Monoclinic Ta3NbC4 from first principles

This crystal was modelled from Ta3NbC4 (I4/mmm; itself made from TaC by substitution) by rearranging the Nb and Ta atoms into a pattern of space group P2/c.

Method
PBEsol: plane-wave DFT (Quantum ESPRESSO), gave the structure
SevenNet-l3i5: machine-learned potential, relaxed for itself
AM05: plane-wave DFT (VASP), relaxed for itself

Computing times, on virtual CPUs of a shared server
Method | k-points | One run
PBEsol (Quantum ESPRESSO) | 6×6×5 | 6 min on 16 CPUs
AM05 (VASP) | 6×6×5 | not given
r2SCAN (VASP) | 6×6×5 | not given
SevenNet-l3i5 | n/a | under 1 s on 1 CPU
One run is the wall time to compute the 16-atom cell from scratch, at fixed geometry with those k-points, plus any analysis of its bands, orbitals and charges, which differs between methods.

The density of states is a broadened average over interpolated bands, and can be 20% or more from the value at the Fermi level itself. The formation energy's elemental references include diamond-cubic C. The k-mesh alone can make changes of about 3% in the density of states, so its trend here is hardly resolved.

Structure
The crystal is monoclinic (P2/c). Its primitive cell in extended XYZ format, in Å:
16
Lattice="-2.2205 4.4498 -2.2205 2.2199 4.4492 2.2199 4.4372 0 -4.4372" pbc="T T T"
C 0.011 4.436 -2.22
C 4.425 4.448 -2.218
C 4.437 6.66 -4.425
C 2.219 2.223 -2.231
C 2.219 4.463 -0.012
C 2.217 4.451 -4.426
C 4.424 2.239 -4.437
C 2.23 6.675 -2.219
Nb 0.004 0 -0.004
Nb 2.215 2.225 0.005
Ta 2.215 4.449 -2.215
Ta 2.221 2.225 -4.442
Ta -0.004 2.225 -2.216
Ta 4.441 2.225 -2.221
Ta 0.003 4.449 -0.004
Ta 2.215 0 -2.215

Properties
Formation energy (eV/atom): PBEsol gives −0.685, SevenNet-l3i5 gives −0.606, AM05 gives −0.623
Volume per atom (Å³): PBEsol gives 10.96, SevenNet-l3i5 gives 11.30, AM05 gives 10.96
Bulk modulus (GPa): SevenNet-l3i5 gives 317
Density of states within 0.4 eV of E_F (states/eV per atom): PBEsol gives 0.32, AM05 gives 0.32

It has no band gap in PBEsol, and the states at the Fermi level are mainly Ta d and Nb d.

Stability
At 0 K, SevenNet-l3i5 finds no imaginary vibration in a supercell of 64 atoms.